Relaxed structures: Hf3NbMo2N6

In Hf3NbMo2N6, one Hf atom in 12 (site 3 of 3) was replaced by Zr or W. All runs used one cell of 48 atoms, in which the atoms and the lattice relaxed.

Hf3NbMo2N6 (R3), relaxed in r2SCAN+D3(BJ):
{"group": "R3", "cell": {"a": 5.14, "c": 17.282}, "sites": [["Hf", "3a", 0, 0, 0.3322], ["Hf", "3a", 0, 0, 0.6661], ["Hf", "3a", 0, 0, 0.8356], ["Mo", "3a", 0, 0, 0.0007], ["Mo", "3a", 0, 0, 0.1653], ["N", "9b", 0.0002, 0.3327, 0.583], ["N", "9b", 0.0007, 0.6671, 0.4172], ["Nb", "3a", 0, 0, 0.4995]]}

Zr substituting for Hf (site 3 of 3) in Hf3NbMo2N6 (R3), 1 in 12, relaxed in r2SCAN:
{"group": "R3", "cell": {"a": 10.325, "c": 17.327}, "sites": [["Hf", "3a", 0, 0, 0.6659], ["Hf", "3a", 0, 0, 0.8355], ["Hf", "9b", 0.0002, 0.5, 0.8357], ["Hf", "9b", 0.1666, 0.8329, 0.6655], ["Hf", "9b", 0.1668, 0.334, 0.9995], ["Mo", "3a", 0, 0, 0.0008], ["Mo", "3a", 0, 0, 0.165], ["Mo", "9b", 0.0011, 0.5009, 0.0008], ["Mo", "9b", 0.1668, 0.3342, 0.4987], ["N", "9b", 0, 0.168, 0.4184], ["N", "9b", 0.0001, 0.167, 0.0839], ["N", "9b", 0.0001, 0.8337, 0.5829], ["N", "9b", 0.0003, 0.6673, 0.084], ["N", "9b", 0.0004, 0.1664, 0.75], ["N", "9b", 0.0004, 0.3333, 0.9164], ["N", "9b", 0.0008, 0.834, 0.9165], ["N", "9b", 0.1652, 0.6674, 0.9152], ["Nb", "3a", 0, 0, 0.4996], ["Nb", "9b", 0.0008, 0.5002, 0.4994], ["Zr", "3a", 0, 0, 0.3323]]}

Zr substituting for Hf (site 3 of 3) in Hf3NbMo2N6 (R3), 1 in 12, relaxed in PBEsol:
{"group": "R3", "cell": {"a": 10.23, "c": 17.299}, "sites": [["Hf", "3a", 0, 0, 0.166], ["Hf", "3a", 0, 0, 0.3351], ["Hf", "9b", 0.1666, 0.3334, 0.6685], ["Hf", "9b", 0.1667, 0.8332, 0.1658], ["Hf", "9b", 0.1667, 0.3337, 0.4995], ["Mo", "3a", 0, 0, 0.5006], ["Mo", "3a", 0, 0, 0.6654], ["Mo", "9b", 0.0005, 0.5004, 0.5005], ["Mo", "9b", 0.1668, 0.3338, 0.999], ["N", "9b", 0.0001, 0.8336, 0.4163], ["N", "9b", 0.0002, 0.3334, 0.0829], ["N", "9b", 0.0002, 0.8334, 0.0828], ["N", "9b", 0.0023, 0.6688, 0.9174], ["N", "9b", 0.0029, 0.1704, 0.9181], ["N", "9b", 0.1646, 0.0004, 0.5841], ["N", "9b", 0.1654, 0.6668, 0.4154], ["N", "9b", 0.1665, 0.4977, 0.9171], ["Nb", "3a", 0, 0, 0.9996], ["Nb", "9b", 0.0004, 0.5004, 0.9996], ["Zr", "3a", 0, 0, 0.8325]]}

Zr substituting for Hf (site 3 of 3) in Hf3NbMo2N6 (R3), 1 in 12, relaxed in r2SCAN+D3(BJ):
{"group": "R3", "cell": {"a": 10.286, "c": 17.288}, "sites": [["Hf", "3a", 0, 0, 0.1659], ["Hf", "3a", 0, 0, 0.3354], ["Hf", "9b", 0.0002, 0.5, 0.3357], ["Hf", "9b", 0.1666, 0.8329, 0.1656], ["Hf", "9b", 0.1668, 0.3339, 0.4995], ["Mo", "3a", 0, 0, 0.5008], ["Mo", "3a", 0, 0, 0.6651], ["Mo", "9b", 0.001, 0.5009, 0.5007], ["Mo", "9b", 0.1668, 0.3342, 0.9987], ["N", "9b", 0.0001, 0.1669, 0.5839], ["N", "9b", 0.0001, 0.8337, 0.0829], ["N", "9b", 0.0002, 0.1664, 0.2501], ["N", "9b", 0.0002, 0.1682, 0.9183], ["N", "9b", 0.0002, 0.6664, 0.2507], ["N", "9b", 0.0004, 0.3333, 0.4164], ["N", "9b", 0.0007, 0.8339, 0.4165], ["N", "9b", 0.1652, 0.6674, 0.4152], ["Nb", "3a", 0, 0, 0.9996], ["Nb", "9b", 0.0008, 0.5002, 0.9994], ["Zr", "3a", 0, 0, 0.8323]]}

Zr substituting for Hf (site 3 of 3) in Hf3NbMo2N6 (R3), 1 in 12, relaxed in HSE06:
{"group": "R3", "cell": {"a": 10.283, "c": 17.267}, "sites": [["Hf", "3a", 0, 0, 0.1659], ["Hf", "3a", 0, 0, 0.3355], ["Hf", "9b", 0.0002, 0.5002, 0.3358], ["Hf", "9b", 0.1665, 0.8328, 0.1655], ["Hf", "9b", 0.1669, 0.3341, 0.4994], ["Mo", "3a", 0, 0, 0.501], ["Mo", "3a", 0, 0, 0.665], ["Mo", "9b", 0.0012, 0.501, 0.501], ["Mo", "9b", 0.1662, 0.3341, 0.9985], ["N", "9b", 0, 0.6664, 0.9178], ["N", "9b", 0.0001, 0.8341, 0.0826], ["N", "9b", 0.0002, 0.1675, 0.9184], ["N", "9b", 0.0004, 0.1669, 0.2503], ["N", "9b", 0.0009, 0.3336, 0.4162], ["N", "9b", 0.0011, 0.8339, 0.4161], ["N", "9b", 0.1656, 0.6678, 0.4151], ["N", "9b", 0.1667, 0.0003, 0.5842], ["Nb", "3a", 0, 0, 0.9995], ["Nb", "9b", 0.0007, 0.4996, 0.9994], ["Zr", "3a", 0, 0, 0.8323]]}

W substituting for Hf (site 3 of 3) in Hf3NbMo2N6 (R3), 1 in 12, relaxed in r2SCAN:
{"group": "R3", "cell": {"a": 10.275, "c": 17.339}, "sites": [["Hf", "3a", 0, 0, 0.6665], ["Hf", "3a", 0, 0, 0.8355], ["Hf", "9b", 0.1667, 0.3345, 0.1689], ["Hf", "9b", 0.1679, 0.3358, 0.6654], ["Hf", "9b", 0.1692, 0.3387, 0.9992], ["Mo", "3a", 0, 0, 0.0008], ["Mo", "3a", 0, 0, 0.1654], ["Mo", "9b", 0.0089, 0.5039, 0.0009], ["Mo", "9b", 0.1662, 0.832, 0.4987], ["N", "9b", 0.0001, 0.6663, 0.7505], ["N", "9b", 0.0014, 0.1687, 0.0837], ["N", "9b", 0.0015, 0.3336, 0.9164], ["N", "9b", 0.0019, 0.8339, 0.9165], ["N", "9b", 0.1625, 0.1619, 0.2491], ["N", "9b", 0.1631, 0.0037, 0.4173], ["N", "9b", 0.1674, 0.6685, 0.2516], ["N", "9b", 0.1674, 0.4984, 0.4157], ["Nb", "3a", 0, 0, 0.5], ["Nb", "9b", 0.0002, 0.5006, 0.4992], ["W", "3a", 0, 0, 0.333]]}

W substituting for Hf (site 3 of 3) in Hf3NbMo2N6 (R3), 1 in 12, relaxed in PBEsol:
{"group": "R3", "cell": {"a": 10.182, "c": 17.304}, "sites": [["Hf", "3a", 0, 0, 0.1664], ["Hf", "3a", 0, 0, 0.3351], ["Hf", "9b", 0.1666, 0.3342, 0.6684], ["Hf", "9b", 0.1671, 0.8327, 0.1658], ["Hf", "9b", 0.1685, 0.3373, 0.4993], ["Mo", "3a", 0, 0, 0.5006], ["Mo", "3a", 0, 0, 0.6659], ["Mo", "9b", 0.0056, 0.5023, 0.5006], ["Mo", "9b", 0.1661, 0.8323, 0.9989], ["N", "9b", 0, 0.6639, 0.5839], ["N", "9b", 0.0001, 0.3341, 0.0829], ["N", "9b", 0.0005, 0.1653, 0.5838], ["N", "9b", 0.0008, 0.8333, 0.4162], ["N", "9b", 0.1616, 0.1616, 0.7499], ["N", "9b", 0.1626, 0.0007, 0.9166], ["N", "9b", 0.1668, 0.4959, 0.9166], ["N", "9b", 0.1671, 0.6681, 0.7506], ["Nb", "3a", 0, 0, 0.9998], ["Nb", "9b", 0.1662, 0.8325, 0.3328], ["W", "3a", 0, 0, 0.833]]}

W substituting for Hf (site 3 of 3) in Hf3NbMo2N6 (R3), 1 in 12, relaxed in r2SCAN+D3(BJ):
{"group": "R3", "cell": {"a": 10.234, "c": 17.298}, "sites": [["Hf", "3a", 0, 0, 0.1664], ["Hf", "3a", 0, 0, 0.3354], ["Hf", "9b", 0.1667, 0.3344, 0.6689], ["Hf", "9b", 0.1678, 0.3356, 0.1654], ["Hf", "9b", 0.169, 0.3385, 0.4993], ["Mo", "3a", 0, 0, 0.5007], ["Mo", "3a", 0, 0, 0.6655], ["Mo", "9b", 0.0084, 0.5037, 0.5008], ["Mo", "9b", 0.1662, 0.8321, 0.9987], ["N", "9b", 0.0004, 0.6669, 0.5838], ["N", "9b", 0.0013, 0.1684, 0.5837], ["N", "9b", 0.0014, 0.3336, 0.4164], ["N", "9b", 0.0017, 0.8338, 0.4164], ["N", "9b", 0.1625, 0.1619, 0.7492], ["N", "9b", 0.1631, 0.0034, 0.9172], ["N", "9b", 0.1673, 0.6684, 0.7515], ["N", "9b", 0.1673, 0.4983, 0.9157], ["Nb", "3a", 0, 0, 0], ["Nb", "9b", 0.0001, 0.5006, 0.9992], ["W", "3a", 0, 0, 0.8329]]}

W substituting for Hf (site 3 of 3) in Hf3NbMo2N6 (R3), 1 in 12, relaxed in HSE06:
{"group": "R3", "cell": {"a": 10.232, "c": 17.272}, "sites": [["Hf", "3a", 0, 0, 0.1664], ["Hf", "3a", 0, 0, 0.3356], ["Hf", "9b", 0.1665, 0.3345, 0.669], ["Hf", "9b", 0.1676, 0.832, 0.1653], ["Hf", "9b", 0.1688, 0.3383, 0.4993], ["Mo", "3a", 0, 0, 0.5009], ["Mo", "3a", 0, 0, 0.6657], ["Mo", "9b", 0.0088, 0.504, 0.5009], ["Mo", "9b", 0.1665, 0.8325, 0.9985], ["N", "9b", 0.0001, 0.6669, 0.5843], ["N", "9b", 0.0007, 0.1682, 0.5841], ["N", "9b", 0.002, 0.3336, 0.4161], ["N", "9b", 0.0023, 0.8339, 0.416], ["N", "9b", 0.1621, 0.0035, 0.9171], ["N", "9b", 0.1626, 0.1618, 0.7492], ["N", "9b", 0.167, 0.498, 0.916], ["N", "9b", 0.1674, 0.1657, 0.0844], ["Nb", "3a", 0, 0, 0.9998], ["Nb", "9b", 0.0002, 0.5007, 0.9992], ["W", "3a", 0, 0, 0.8327]]}
